TaHf2W3 (P4/mmm)

This crystal was built from TaNb2Mo3 (P4/mmm) by replacing Mo by W, then replacing Nb by Hf.

How was it computed?
Structure relaxed by r2SCAN in our DFT code. Relaxed separately: the hybrid HSE06 (our DFT code), PBEsol (our DFT code) and the machine-learned potential PET-OMat-S.

Computing times, on virtual CPUs of a shared AMD EPYC server
Method | k-points | One run
r2SCAN (our DFT code) | 11×11×4 | 54 s on 1 CPU
r2SCAN (VASP) | 11×11×4 | not given
PBEsol (our DFT code) | 11×11×4 | 26 s on 1 CPU
TPSS (VASP) | 11×11×4 | not given
OFR2 (VASP) | 11×11×4 | not given
HSE06 (our DFT code) | 9×9×3 | 51 s on 4 CPUs
PET-OMat-S | n/a | under 1 s on 1 CPU
One run is the wall time to compute the 6-atom cell from scratch, at fixed geometry with those k-points, plus any analysis of its bands, orbitals and charges, which differs between methods.

HSE06 tends to make a metal's bands too wide and its moments too large, so a GGA is often nearer to measurement. The density of states is a broadened average over interpolated bands, and can be 20% or more from the value at the Fermi level itself.

Where are the atoms?
The crystal is tetragonal (P4/mmm). Its primitive cell in extended XYZ format, in Å:
6
Lattice="3.2689 0 0 0 3.2689 0 0 0 10.0064" pbc="T T T"
Hf 0 0 3.313
Hf 0 0 6.693
W 1.634 1.634 5.003
W 1.634 1.634 1.558
W 1.634 1.634 8.449
Ta 0 0 0

What does the calculation predict?
Formation energy (eV/atom): r2SCAN gives 0.134, HSE06 gives 0.209, PBEsol gives 0.100, PET-OMat-S gives 0.091
Volume per atom (Å³): r2SCAN gives 17.82, HSE06 gives 17.85, PBEsol gives 17.43, PET-OMat-S gives 18.08
Bulk modulus (GPa): HSE06 gives 199, PBEsol gives 206, PET-OMat-S gives 180
Density of states at E_F (states/eV per atom): r2SCAN gives 1.24, HSE06 gives 1.05, PBEsol gives 1.26
Shear modulus (GPa): PBEsol gives 66, PET-OMat-S gives 42
Debye temperature from elasticity (K): PBEsol gives 252, PET-OMat-S gives 205
Highest phonon at Γ (cm⁻¹): r2SCAN gives 175, HSE06 gives 172, PBEsol gives 176, PET-OMat-S gives 170

It has no band gap in r2SCAN. It has none in HSE06 either.

What is known of its stability?
At 0 K, r2SCAN finds no imaginary vibration at the zone centre. In r2SCAN it is unstable against its elements.